Relaxed structures: Sr2HgAsSb

Biaxial strain was applied to Sr2HgAsSb in the (001) plane. Positive strain is tensile. Indices refer to the conventional cell of the ordered crystal (Cmc21). The atoms and the rest of the lattice relaxed, so that the only stress is the imposed one.

Sr2HgAsSb (Cmc21), relaxed in PBEsol (GPAW):
{"group": "Cmc2_1", "cell": {"a": 4.584, "b": 16.74, "c": 7.883}, "sites": [["As", "4a", 0, 0.173, 0.2565], ["Hg", "4a", 0, 0.4072, 0.6683], ["Sb", "4a", 0, 0.4246, 0.2922], ["Sr", "4a", 0, 0.0333, 0.5021], ["Sr", "4a", 0, 0.2174, 0.8783]]}

Sr2HgAsSb (Cmc21), relaxed in r2SCAN (VASP):
{"group": "Cmc2_1", "cell": {"a": 4.625, "b": 16.985, "c": 7.988}, "sites": [["As", "4a", 0, 0.1726, 0.2562], ["Hg", "4a", 0, 0.4072, 0.6682], ["Sb", "4a", 0, 0.4254, 0.2928], ["Sr", "4a", 0, 0.0336, 0.5015], ["Sr", "4a", 0, 0.2169, 0.8787]]}

Sr2HgAsSb (Cmc21), relaxed in BEEF-vdW (VASP):
{"group": "Cmc2_1", "cell": {"a": 4.697, "b": 17.251, "c": 8.059}, "sites": [["As", "4a", 0, 0.175, 0.261], ["Hg", "4a", 0, 0.4065, 0.6683], ["Sb", "4a", 0, 0.4243, 0.288], ["Sr", "4a", 0, 0.0336, 0.4978], ["Sr", "4a", 0, 0.216, 0.8823]]}

Sr2HgAsSb (Cmc21), -0.5% biaxial strain in the (001) plane, relaxed in HSE06 (VASP):
{"group": "Cmc2_1", "cell": {"a": 4.585, "b": 16.908, "c": 8.027}, "sites": [["As", "4a", 0, 0.173, 0.2538], ["Hg", "4a", 0, 0.4066, 0.668], ["Sb", "4a", 0, 0.4268, 0.295], ["Sr", "4a", 0, 0.0353, 0.5021], ["Sr", "4a", 0, 0.2158, 0.8784]]}

Sr2HgAsSb (Cmc21), -0.5% biaxial strain in the (001) plane, relaxed in PBEsol (GPAW):
{"group": "Cmc2_1", "cell": {"a": 4.561, "b": 16.656, "c": 7.917}, "sites": [["As", "4a", 0, 0.1733, 0.2555], ["Hg", "4a", 0, 0.4073, 0.6677], ["Sb", "4a", 0, 0.4244, 0.2925], ["Sr", "4a", 0, 0.0339, 0.502], ["Sr", "4a", 0, 0.2176, 0.8797]]}

Sr2HgAsSb (Cmc21), -0.5% biaxial strain in the (001) plane, relaxed in r2SCAN (VASP):
{"group": "Cmc2_1", "cell": {"a": 4.602, "b": 16.904, "c": 8.02}, "sites": [["As", "4a", 0, 0.1728, 0.2553], ["Hg", "4a", 0, 0.4074, 0.6679], ["Sb", "4a", 0, 0.4252, 0.2929], ["Sr", "4a", 0, 0.0341, 0.5014], ["Sr", "4a", 0, 0.2171, 0.8799]]}

Sr2HgAsSb (Cmc21), -0.5% biaxial strain in the (001) plane, relaxed in BEEF-vdW (VASP):
{"group": "Cmc2_1", "cell": {"a": 4.674, "b": 17.163, "c": 8.092}, "sites": [["As", "4a", 0, 0.1752, 0.2599], ["Hg", "4a", 0, 0.4067, 0.6681], ["Sb", "4a", 0, 0.424, 0.2881], ["Sr", "4a", 0, 0.034, 0.4978], ["Sr", "4a", 0, 0.2162, 0.8835]]}

Sr2HgAsSb (Cmc21), +0.5% biaxial strain in the (001) plane, relaxed in HSE06 (VASP):
{"group": "Cmc2_1", "cell": {"a": 4.631, "b": 17.078, "c": 7.964}, "sites": [["As", "4a", 0, 0.1725, 0.2558], ["Hg", "4a", 0, 0.4063, 0.6685], ["Sb", "4a", 0, 0.4272, 0.2948], ["Sr", "4a", 0, 0.0343, 0.5022], ["Sr", "4a", 0, 0.2155, 0.8761]]}

Sr2HgAsSb (Cmc21), +0.5% biaxial strain in the (001) plane, relaxed in PBEsol (GPAW):
{"group": "Cmc2_1", "cell": {"a": 4.607, "b": 16.823, "c": 7.849}, "sites": [["As", "4a", 0, 0.1727, 0.2575], ["Hg", "4a", 0, 0.4071, 0.6689], ["Sb", "4a", 0, 0.4248, 0.292], ["Sr", "4a", 0, 0.0327, 0.5022], ["Sr", "4a", 0, 0.2172, 0.8768]]}

Sr2HgAsSb (Cmc21), +0.5% biaxial strain in the (001) plane, relaxed in r2SCAN (VASP):
{"group": "Cmc2_1", "cell": {"a": 4.648, "b": 17.074, "c": 7.955}, "sites": [["As", "4a", 0, 0.1724, 0.2573], ["Hg", "4a", 0, 0.407, 0.6685], ["Sb", "4a", 0, 0.4257, 0.2927], ["Sr", "4a", 0, 0.0332, 0.5016], ["Sr", "4a", 0, 0.2167, 0.8774]]}

Sr2HgAsSb (Cmc21), +0.5% biaxial strain in the (001) plane, relaxed in BEEF-vdW (VASP):
{"group": "Cmc2_1", "cell": {"a": 4.721, "b": 17.336, "c": 8.026}, "sites": [["As", "4a", 0, 0.1749, 0.262], ["Hg", "4a", 0, 0.4063, 0.6686], ["Sb", "4a", 0, 0.4245, 0.2879], ["Sr", "4a", 0, 0.0333, 0.4978], ["Sr", "4a", 0, 0.2158, 0.8811]]}

Sr2HgAsSb (Cmc21), +1% biaxial strain in the (001) plane, relaxed in HSE06 (VASP):
{"group": "Cmc2_1", "cell": {"a": 4.654, "b": 17.163, "c": 7.932}, "sites": [["As", "4a", 0, 0.1722, 0.2568], ["Hg", "4a", 0, 0.4062, 0.6687], ["Sb", "4a", 0, 0.4274, 0.2946], ["Sr", "4a", 0, 0.0338, 0.5023], ["Sr", "4a", 0, 0.2154, 0.8751]]}

Sr2HgAsSb (Cmc21), +1% biaxial strain in the (001) plane, relaxed in PBEsol (GPAW):
{"group": "Cmc2_1", "cell": {"a": 4.63, "b": 16.907, "c": 7.815}, "sites": [["As", "4a", 0, 0.1724, 0.2585], ["Hg", "4a", 0, 0.407, 0.6695], ["Sb", "4a", 0, 0.4249, 0.2918], ["Sr", "4a", 0, 0.0322, 0.5022], ["Sr", "4a", 0, 0.2171, 0.8754]]}

Sr2HgAsSb (Cmc21), +1% biaxial strain in the (001) plane, relaxed in r2SCAN (VASP):
{"group": "Cmc2_1", "cell": {"a": 4.671, "b": 17.159, "c": 7.923}, "sites": [["As", "4a", 0, 0.1722, 0.2583], ["Hg", "4a", 0, 0.4069, 0.6687], ["Sb", "4a", 0, 0.4259, 0.2926], ["Sr", "4a", 0, 0.0327, 0.5016], ["Sr", "4a", 0, 0.2166, 0.8762]]}

Sr2HgAsSb (Cmc21), +1% biaxial strain in the (001) plane, relaxed in BEEF-vdW (VASP):
{"group": "Cmc2_1", "cell": {"a": 4.744, "b": 17.422, "c": 7.994}, "sites": [["As", "4a", 0, 0.1747, 0.263], ["Hg", "4a", 0, 0.4061, 0.6688], ["Sb", "4a", 0, 0.4248, 0.2878], ["Sr", "4a", 0, 0.033, 0.4978], ["Sr", "4a", 0, 0.2156, 0.8799]]}

Sr2HgAsSb (Cmc21), +1% biaxial strain in the (001) plane, other dimensions held, relaxed in HSE06 (VASP):
{"group": "Cmc2_1", "cell": {"a": 4.654, "b": 17.163, "c": 7.995}, "sites": [["As", "4a", 0, 0.1722, 0.2554], ["Hg", "4a", 0, 0.4063, 0.6685], ["Sb", "4a", 0, 0.4276, 0.2954], ["Sr", "4a", 0, 0.0343, 0.5023], ["Sr", "4a", 0, 0.2153, 0.8759]]}

Sr2HgAsSb (Cmc21), +1% biaxial strain in the (001) plane, other dimensions held, relaxed in PBEsol (GPAW):
{"group": "Cmc2_1", "cell": {"a": 4.63, "b": 16.907, "c": 7.883}, "sites": [["As", "4a", 0, 0.1724, 0.2568], ["Hg", "4a", 0, 0.4072, 0.6689], ["Sb", "4a", 0, 0.4252, 0.2928], ["Sr", "4a", 0, 0.0328, 0.5023], ["Sr", "4a", 0, 0.2171, 0.8765]]}

Sr2HgAsSb (Cmc21), +1% biaxial strain in the (001) plane, other dimensions held, relaxed in r2SCAN (VASP):
{"group": "Cmc2_1", "cell": {"a": 4.671, "b": 17.159, "c": 7.987}, "sites": [["As", "4a", 0, 0.1722, 0.2569], ["Hg", "4a", 0, 0.4071, 0.6684], ["Sb", "4a", 0, 0.4261, 0.2934], ["Sr", "4a", 0, 0.0332, 0.5015], ["Sr", "4a", 0, 0.2165, 0.8772]]}

Sr2HgAsSb (Cmc21), +1% biaxial strain in the (001) plane, other dimensions held, relaxed in BEEF-vdW (VASP):
{"group": "Cmc2_1", "cell": {"a": 4.744, "b": 17.422, "c": 8.06}, "sites": [["As", "4a", 0, 0.1747, 0.2614], ["Hg", "4a", 0, 0.4064, 0.6686], ["Sb", "4a", 0, 0.425, 0.2886], ["Sr", "4a", 0, 0.0335, 0.4978], ["Sr", "4a", 0, 0.2157, 0.8809]]}
